Relaxed structures: In5PAs3Sb

In In5PAs3Sb, every In atom was replaced by Al or Ga. Each began in the structure of In5PAs3Sb, and the atoms and the lattice relaxed within its symmetry.

In5PAs3Sb (R3m), relaxed in PBEsol:
{"group": "R3m", "cell": {"a": 4.335, "c": 53.192}, "sites": [["As", "3a", 0, 0, 0.3979], ["As", "3a", 0, 0, 0.5997], ["As", "3a", 0, 0, 0.9988], ["In", "3a", 0, 0, 0.0484], ["In", "3a", 0, 0, 0.2502], ["In", "3a", 0, 0, 0.4471], ["In", "3a", 0, 0, 0.6493], ["In", "3a", 0, 0, 0.8547], ["P", "3a", 0, 0, 0.2021], ["Sb", "3a", 0, 0, 0.8017]]}

In5PAs3Sb (R3m), relaxed in r2SCAN:
{"group": "R3m", "cell": {"a": 4.354, "c": 53.42}, "sites": [["As", "3a", 0, 0, 0.3979], ["As", "3a", 0, 0, 0.5998], ["As", "3a", 0, 0, 0.9988], ["In", "3a", 0, 0, 0.0484], ["In", "3a", 0, 0, 0.2503], ["In", "3a", 0, 0, 0.4472], ["In", "3a", 0, 0, 0.6493], ["In", "3a", 0, 0, 0.8545], ["P", "3a", 0, 0, 0.2022], ["Sb", "3a", 0, 0, 0.8015]]}

Al5PAs3Sb (R3m), relaxed in PBEsol:
{"group": "R3m", "cell": {"a": 4.049, "c": 49.696}, "sites": [["Al", "3a", 0, 0, 0.0482], ["Al", "3a", 0, 0, 0.2503], ["Al", "3a", 0, 0, 0.4469], ["Al", "3a", 0, 0, 0.6492], ["Al", "3a", 0, 0, 0.855], ["As", "3a", 0, 0, 0.3976], ["As", "3a", 0, 0, 0.5998], ["As", "3a", 0, 0, 0.9987], ["P", "3a", 0, 0, 0.2025], ["Sb", "3a", 0, 0, 0.8018]]}

Ga5PAs3Sb (R3m), held on the lattice of In5PAs3Sb, relaxed in PBEsol:
{"group": "R3m", "cell": {"a": 4.335, "c": 53.191}, "sites": [["As", "3a", 0, 0, 0.3979], ["As", "3a", 0, 0, 0.5998], ["As", "3a", 0, 0, 0.9988], ["Ga", "3a", 0, 0, 0.0482], ["Ga", "3a", 0, 0, 0.2503], ["Ga", "3a", 0, 0, 0.4469], ["Ga", "3a", 0, 0, 0.6492], ["Ga", "3a", 0, 0, 0.8553], ["P", "3a", 0, 0, 0.203], ["Sb", "3a", 0, 0, 0.8005]]}

Ga5PAs3Sb (R3m), held on the lattice of In5PAs3Sb, relaxed in r2SCAN:
{"group": "R3m", "cell": {"a": 4.354, "c": 53.422}, "sites": [["As", "3a", 0, 0, 0.3981], ["As", "3a", 0, 0, 0.5999], ["As", "3a", 0, 0, 0.999], ["Ga", "3a", 0, 0, 0.0483], ["Ga", "3a", 0, 0, 0.2502], ["Ga", "3a", 0, 0, 0.4471], ["Ga", "3a", 0, 0, 0.6493], ["Ga", "3a", 0, 0, 0.8548], ["P", "3a", 0, 0, 0.2031], ["Sb", "3a", 0, 0, 0.8003]]}
